Computed properties of CdAlF6 (R-3)

CdAlF6 was built from HgTlF6 (P-1) by replacing Hg by Cd, then replacing Tl by Al.

How was it computed?
r2SCAN: meta-GGA DFT (our DFT code), gave the structure
HSE06: hybrid DFT (our DFT code), at the r2SCAN geometry
PBEsol: plane-wave DFT (VASP), relaxed for itself

Computing times, on virtual CPUs of a shared Intel Xeon server
Method | k-points | One run
r2SCAN (our DFT code) | 8×8×8 | 2.4 min on 1 CPU
r2SCAN (GPAW) | 8×8×8 | not given
PBEsol (VASP) | 8×8×8 | not given
r2SCAN+SOC (our DFT code) | 8×8×8 | 3.9 min on 1 CPU
HSE06 (our DFT code) | 7×7×7 | 1.9 min on 4 CPUs
HSE12s (our DFT code) | 7×7×7 | 2.1 min on 4 CPUs
RPA@r2SCAN (VASP) | n/a | not given
One run is the wall time to compute the 8-atom cell from scratch, at fixed geometry with those k-points, plus any analysis of its bands, orbitals and charges, which differs between methods. The RPA's time for a cell covers about twenty starts of its program, on the primitive cell and several k-meshes, which count as one run.

HSE06 tends to make a metal's bands too wide and its moments too large, so a GGA is often nearer to measurement. The density of states is a broadened average over interpolated bands, and can be 20% or more from the value at the Fermi level itself.

Where are the atoms?
The crystal is trigonal (R-3). Its primitive cell in JSON:
{"lattice_angstrom": [[5.0041, 0.0828, -0.0139], [2.4308, 4.3727, 0.1371], [2.4936, 1.3328, 4.6315]], "species": ["F", "F", "F", "F", "F", "F", "Cd", "Al"], "fractional": [[0.0751, 0.369, 0.7744], [0.9249, 0.631, 0.2256], [0.2185, 0.9249, 0.2256], [0.7815, 0.0751, 0.7744], [0.369, 0.7815, 0.7744], [0.631, 0.2185, 0.2256], [0.5, 0.5, 0.5], [0.0, 0.0, 0.0]]}

What is known of its stability?
At 0 K, the machine-learned potential PET-MAD-S 1.6 finds no imaginary vibration in a supercell of 64 atoms. The RPA's numerical error is about 5 meV per atom in a crystal with a clear gap and 15 in one without, or at times three times that, so it doesn't resolve smaller differences. In RPA@r2SCAN (VASP), at the r2SCAN geometry, this crystal's formation energy from the elements is −2.557 eV/atom.

What does the calculation predict?
Property | r2SCAN | HSE06 | PBEsol
Formation energy (eV/atom) | −2.738 | n/a | −2.499
Volume per atom (Å³) | 12.45 | n/a | 12.80
Density of states at E_F (states/eV per atom) | 1.21 | 0.64 | 1.28

It has no band gap in r2SCAN, and the states at the Fermi level are mainly F p. It has none in HSE06 or HSE12s either.